Computed properties of BaSrBi (Imm2)

The starting structure is that of Sr2Bi (I4/mmm), with 1/2 of the Sr replaced by Ba in one ordered arrangement.

PBE: plane-wave DFT (GPAW), gave the structure
PET-MAD-S 1.6: machine-learned potential, relaxed for itself

Computing times, on virtual CPUs of a shared server
Method | k-points | One run
PBE (GPAW) | 5×5×5 | 12 min on 2 CPUs
PET-MAD-S 1.6 | n/a | under 1 s on 1 CPU
One run is the wall time to compute the 6-atom cell from scratch, at fixed geometry with those k-points, plus any analysis of its bands, orbitals and charges, which differs between methods.

data_BaSrBi
_symmetry_space_group_name_H-M 'Imm2'
_symmetry_Int_Tables_number 44
_cell_length_a 5.257
_cell_length_b 5.291
_cell_length_c 18.69
_cell_angle_alpha 90
_cell_angle_beta 90
_cell_angle_gamma 90
loop_
_atom_site_label
_atom_site_fract_x
_atom_site_fract_y
_atom_site_fract_z
Sr1 0 0.5 0.4972
Sr2 0 0 0.3227
Ba1 0.5 0 0.4996
Ba2 0 0 0.6792
Bi1 0 0 0.1352
Bi2 0 0 0.8661

Property | PBE | PET-MAD-S 1.6
Formation energy (eV/atom) | −0.768 | −0.974
Volume per atom (Å³) | 43.33 | 41.99
Bulk modulus (GPa) | 23 | 24
Highest TO phonon at Γ (cm⁻¹) | 110 | 113

It has no band gap in PBE.

At 0 K, PBE finds no imaginary vibration at the zone centre, though PET-MAD-S 1.6 finds a vibration that is very soft or unstable.